Relaxed structures: Ga2AlNAs2

One point defect at a time was put into Ga2AlNAs2: Al vacancy (next to 4 As); Al interstitial. The perfect cell has 24 atoms. Its lattice was held, and the atoms relaxed.

A neutral Al vacancy (next to 4 As) in Ga2AlNAs2 (Pm), 24-atom cell, relaxed in r2SCAN:
23
Lattice="0 -7.4248 0 6.4709 -3.7124 -0.0449 -0.0632 -3.7124 9.0861" pbc="T T T"
Ga 6.105 -7.445 0.066
Ga 6.105 -3.692 0.066
N 4.157 -7.368 0.508
N 4.157 -3.77 0.508
As 1.062 -1.856 0.801
As 0.779 -5.569 1.204
Ga 4.206 -7.44 2.503
Ga 4.206 -3.698 2.503
Al 1.19 -9.281 3.221
As 5.612 -9.281 3.228
As 5.317 -5.569 3.566
As 2.265 -7.245 3.935
As 2.265 -3.893 3.935
Ga 5.06 -5.569 6.002
Ga 5.154 -9.281 6.059
Al 2.535 -11.123 6.354
Al 2.535 -7.439 6.354
As -0.001 -7.465 6.819
As -0.001 -3.673 6.819
N 3.26 -5.569 6.931
N 3.254 -9.281 6.951
Ga 3.283 -12.993 8.914
Ga 3.364 -9.281 8.966

A neutral Al vacancy (next to 4 As) in Ga2AlNAs2 (Pm), 24-atom cell, relaxed in PBE:
23
Lattice="0 -7.5031 0 6.5448 -3.7516 -0.0451 -0.0635 -3.7516 9.1883" pbc="T T T"
Ga 6.169 -7.534 0.07
Ga 6.169 -3.721 0.07
N 4.206 -7.46 0.515
N 4.206 -3.794 0.515
As 1.066 -1.876 0.826
As 0.825 -5.627 1.229
Ga 4.253 -7.547 2.53
Ga 4.253 -3.708 2.53
Al 1.21 -9.379 3.274
As 5.73 -9.379 3.297
As 5.374 -5.627 3.602
As 2.263 -7.28 3.962
As 2.263 -3.975 3.962
Ga 5.208 -9.379 6.13
Ga 5.11 -5.627 6.069
Al 2.57 -11.239 6.413
Al 2.57 -7.519 6.413
As 0.012 -7.547 6.899
As 0.012 -3.707 6.899
N 3.286 -9.379 7.016
N 3.287 -5.627 7.001
Ga 3.317 -5.627 9.009
Ga 3.381 -9.379 9.064

A neutral Al interstitial in Ga2AlNAs2 (Pm), 24-atom cell, relaxed in r2SCAN:
25
Lattice="0 -7.4248 0 6.4709 -3.7124 -0.0449 -0.0632 -3.7124 9.0861" pbc="T T T"
Ga 6.346 -7.393 -0.03
Ga 3.659 -5.774 0.075
Ga 6.283 -3.814 0.054
N 4.366 -3.804 0.51
N 4.473 -7.556 0.552
As 1.322 -1.895 0.708
As 1.15 -5.605 0.819
Ga 4.353 -7.533 2.511
Ga 4.287 -3.771 2.488
Al 1.196 -9.256 3.106
Al 0.961 -5.397 3.217
As 5.371 -5.626 3.523
As 2.258 -7.26 3.678
As 5.187 -9.375 3.768
As 2.364 -3.683 3.977
Ga 5.312 -5.553 5.946
Ga 4.228 -8.681 6.006
Al 2.62 -6.866 6.029
Al 2.631 -11.362 6.397
As 0.189 -7.263 6.654
As 0.075 -3.869 6.754
N 3.527 -5.465 6.89
N 3.117 -9.809 7.249
Al 1.339 -9.245 7.455
Ga 3.633 -13.059 8.924

A neutral Al interstitial in Ga2AlNAs2 (Pm), 24-atom cell, relaxed in PBE:
25
Lattice="0 -7.5031 0 6.5448 -3.7516 -0.0451 -0.0635 -3.7516 9.1883" pbc="T T T"
Ga 6.428 -7.48 -0.03
Ga 3.695 -5.843 0.072
Ga 6.364 -3.865 0.056
N 4.422 -3.856 0.51
N 4.531 -7.642 0.551
As 1.342 -1.926 0.734
As 1.172 -5.679 0.84
Ga 4.421 -7.637 2.533
Ga 4.343 -3.828 2.504
Al 1.217 -9.344 3.159
Al 0.969 -5.426 3.265
As 5.438 -5.7 3.56
As 2.292 -7.315 3.707
As 5.25 -9.501 3.821
As 2.409 -3.711 4.034
Ga 5.37 -5.614 6.013
Ga 4.252 -8.756 6.064
Al 2.63 -6.914 6.087
Al 2.661 -11.477 6.483
As 0.181 -7.311 6.716
As 0.082 -3.921 6.824
N 3.56 -5.521 6.97
N 3.13 -9.898 7.329
Al 1.338 -9.326 7.531
Ga 3.672 -13.207 9.026
